Computed properties of AlGeSiO6 (P2)

This crystal was built from GaGeSiO6 (P2; itself made from AlSi2O6 by substitution) by replacing Ga by Al.

Method
We optimised the atoms and lattice with plane-wave LDA in VASP, keeping the symmetry. For comparison we relaxed it with the machine-learned potential MACE-MPA-0.

Computing times, on virtual CPUs of a shared server
Method | k-points | One run
LDA (VASP) | 7×6×7 | 3.4 min on 2 CPUs
LAK (VASP) | 7×6×7 | 4.5 min on 6 CPUs
MACE-MPA-0 | n/a | under 1 s on 1 CPU
One run is the wall time to compute the 9-atom cell from scratch, at fixed geometry with those k-points, plus any analysis of its bands, orbitals and charges, which differs between methods.

The density of states is a broadened average over interpolated bands, and can be 20% or more from the value at the Fermi level itself.

Structure
data_AlGeSiO6
_symmetry_space_group_name_H-M 'P2'
_symmetry_Int_Tables_number 3
_cell_length_a 5.185
_cell_length_b 5.902
_cell_length_c 5.222
_cell_angle_alpha 90
_cell_angle_beta 118.14
_cell_angle_gamma 90
loop_
_atom_site_label
_atom_site_fract_x
_atom_site_fract_y
_atom_site_fract_z
O1 0.2154 0.0061 0.4091
O2 0.4391 0.323 0.2286
O3 0.7969 0.672 0.1992
Si1 0.5 0.1642 0.5
Al1 0.5 0.4998 0
Ge1 0 0.8338 0.5

Properties
Property | LDA | MACE-MPA-0
Formation energy (eV/atom) | −2.425 | n/a
Volume per atom (Å³) | 15.66 | 16.14
Density of states at E_F (states/eV per atom) | 0.75 | n/a

It has no band gap in LDA, and the states at the Fermi level are mainly O p.

Stability
At 0 K, MACE-MPA-0 finds it unstable, with imaginary vibration at the zone centre (down to 36i cm⁻¹).